Relaxed structures: AlBAs2

In AlBAs2, every As atom was replaced by P or Sb. Each began in the structure of AlBAs2, and the atoms and the lattice relaxed within its symmetry.

AlBAs2 (P-6m2), unstable to distortion according to a learned potential, relaxed in PBE+D3(BJ) (VASP):
{"group": "P-6m2", "cell": {"a": 3.44, "c": 27.75}, "sites": [["Al", "2g", 0, 0, 0.0831], ["Al", "2g", 0, 0, 0.2903], ["As", "1e", "2/3", "1/3", 0], ["As", "1f", "2/3", "1/3", 0.5], ["As", "2h", "1/3", "2/3", 0.1346], ["As", "2h", "1/3", "2/3", 0.3847], ["As", "2i", "2/3", "1/3", 0.2362], ["B", "1a", 0, 0, 0], ["B", "1b", 0, 0, 0.5], ["B", "2g", 0, 0, 0.3678]]}

AlBP2 (P-6m2), unstable to distortion according to a learned potential, relaxed in PBE+D3(BJ) (VASP):
{"group": "P-6m2", "cell": {"a": 3.271, "c": 26.644}, "sites": [["Al", "2g", 0, 0, 0.0864], ["Al", "2g", 0, 0, 0.2859], ["B", "1a", 0, 0, 0], ["B", "1b", 0, 0, 0.5], ["B", "2g", 0, 0, 0.3682], ["P", "1e", "2/3", "1/3", 0], ["P", "1f", "2/3", "1/3", 0.5], ["P", "2h", "1/3", "2/3", 0.1372], ["P", "2h", "1/3", "2/3", 0.3788], ["P", "2i", "2/3", "1/3", 0.2332]]}

AlBSb2 (P-6m2), unstable to distortion according to a learned potential, relaxed in PBE+D3(BJ) (VASP):
{"group": "P-6m2", "cell": {"a": 3.759, "c": 28.928}, "sites": [["Al", "2g", 0, 0, 0.0787], ["Al", "2g", 0, 0, 0.2939], ["B", "1a", 0, 0, 0], ["B", "1b", 0, 0, 0.5], ["B", "2g", 0, 0, 0.3666], ["Sb", "1e", "2/3", "1/3", 0], ["Sb", "1f", "2/3", "1/3", 0.5], ["Sb", "2h", "1/3", "2/3", 0.1336], ["Sb", "2h", "1/3", "2/3", 0.3881], ["Sb", "2i", "2/3", "1/3", 0.2356]]}

AlBP2 (P-6m2), held on the lattice of AlBAs2, relaxed in PBE+D3(BJ) (VASP):
{"group": "P-6m2", "cell": {"a": 3.44, "c": 27.746}, "sites": [["Al", "2g", 0, 0, 0.0822], ["Al", "2g", 0, 0, 0.2386], ["B", "1a", 0, 0, 0], ["B", "1b", 0, 0, 0.5], ["B", "2g", 0, 0, 0.3181], ["P", "1e", "2/3", "1/3", 0], ["P", "1f", "2/3", "1/3", 0.5], ["P", "2h", "1/3", "2/3", 0.1277], ["P", "2h", "1/3", "2/3", 0.3268], ["P", "2i", "2/3", "1/3", 0.1926]]}
